Relaxed structures: Ge3Si3N8

One point defect at a time was put into Ge3Si3N8: Ge vacancy (site 2 of 3); Ge vacancy (site 3 of 3). The perfect cell has 28 atoms. Its lattice was held, and the atoms relaxed.

A neutral Ge vacancy (site 2 of 3) in Ge3Si3N8 (Pm), 28-atom cell, spin-polarized, relaxed in PBEsol (Quantum ESPRESSO):
27
Lattice="0 -5.9903 0 7.8479 0 0.0283 -3.8995 2.9951 6.7745" pbc="T T T"
N 5.499 -2.995 0.094
N 5.49 0 0.142
Ge 5.416 -4.49 1.167
Ge 5.416 -1.501 1.167
Si 2.253 -4.512 1.539
Si 2.253 -1.478 1.539
N 1.471 -2.995 1.971
N 1.532 0 2.001
N 3.881 -4.468 2.198
N 3.881 -1.522 2.198
N -1.168 -4.497 2.455
N -1.168 -1.493 2.455
Ge -0.179 -2.995 2.792
Ge 4.18 -1.5 4.013
Ge 4.18 1.5 4.013
N 0.037 -2.995 4.632
N 5.068 -2.995 4.597
N 2.446 -1.511 4.687
N 0.008 0 4.739
N 4.971 0 4.673
N 2.446 1.511 4.687
Si 1.68 0 5.127
Si 1.667 -2.995 5.195
Si -1.386 -2.995 5.632
Si -1.462 0 5.631
N -1.464 -1.5 6.56
N -1.464 1.5 6.56

A neutral Ge vacancy (site 3 of 3) in Ge3Si3N8 (Pm), 28-atom cell, spin-polarized, relaxed in PBEsol (Quantum ESPRESSO):
27
Lattice="0 -5.9903 0 7.8479 0 0.0283 -3.8995 2.9951 6.7745" pbc="T T T"
N 5.401 -2.965 0.147
N 5.401 -0.03 0.147
Ge 5.342 -1.498 1.191
Si 2.259 -4.493 1.498
Si 2.267 -1.498 1.532
N 1.455 -2.997 1.946
N 1.455 0.002 1.946
N 3.81 -4.493 2.27
N -1.085 -1.498 2.303
N 3.851 -1.498 2.275
N -1.219 -4.493 2.377
Ge -0.228 -3.026 2.755
Ge -0.228 0.031 2.755
Ge 4.246 1.498 4.039
Ge 4.179 -1.498 4.099
N 0.047 -2.987 4.592
N 5.083 -2.991 4.643
N 0.047 -0.009 4.592
N 5.083 -0.005 4.643
N 2.497 1.498 4.75
N 2.457 -1.498 4.756
Si 1.659 -2.99 5.223
Si 1.659 -0.005 5.223
Si -1.341 -2.994 5.631
Si -1.341 -0.001 5.631
N -1.424 -1.498 6.551
N -1.387 1.498 6.572
